Crystal record: Ca3In3S3I2Cl (Cm)

Ca3In3S3I2Cl was derived from CaTlSCl (R3m) by replacing Tl by In, then replacing 66.7% of the Cl by I in an ordered pattern.

The geometry is from r2SCAN+rVV10 (our DFT code, 500 eV cutoff) under symmetry constraints. Single-point runs followed with G0W0@r2SCAN (VASP).

Computing times, on virtual CPUs of a shared AMD EPYC server
Method | k-points | One run
r2SCAN+rVV10 (our DFT code) | 4×4×3 | 70 s on 2 CPUs
LAK (VASP) | 4×4×3 | not given
HSE06 (our DFT code) | 3×3×2 | 60 s on 2 CPUs
G0W0@r2SCAN (VASP) | 3×3×2 | not given
evGW0@r2SCAN (VASP) | 2×2×2 | not given
One run is the wall time to compute the 12-atom cell from scratch, at fixed geometry with those k-points, plus any analysis of its bands, orbitals and charges, which differs between methods.

The G0W0@r2SCAN k-mesh misses a band edge, which was reached by a step of 0.09 eV along the r2SCAN+rVV10 bands. Spin-orbit coupling is left out of the properties listed below, though the crystal holds I. The formation energy's elemental references include the I2 molecule and the S8 molecule.

The crystal is monoclinic (Cm). Its primitive cell in POSCAR format:
Ca3In3S3I2Cl
1.0
-6.1214 -3.531 0.0038
-6.1241 3.5358 0.0075
2.0486 -1.1828 -8.4555
S I Cl Ca In
3 2 1 3 3
Direct
0.3333 0.9187 0.7684
0.6706 0.26 0.7797
0.9961 0.5972 0.7797
0.0004 0.7849 0.357
0.6663 0.4519 0.357
0.3333 0.1395 0.4193
0.3333 0.522 0.5954
0.6606 0.8729 0.595
0.0061 0.2002 0.595
0.0096 0.9959 0.9869
0.3333 0.3204 0.9871
0.6571 0.6721 0.9869

Band gap (eV): r2SCAN+rVV10 gives 2.19, G0W0@r2SCAN gives 3.12
Formation energy (eV/atom): r2SCAN+rVV10 gives −1.607
Volume per atom (Å³): r2SCAN+rVV10 gives 30.48

In r2SCAN+rVV10 the gap is indirect; the valence edge is mainly S p, In s and I p; the conduction edge is mainly In p. The self-consistent evGW0@r2SCAN in the program VASP gives a band gap of 3.15 eV.

At 0 K, r2SCAN+rVV10 finds no imaginary vibration at the zone centre.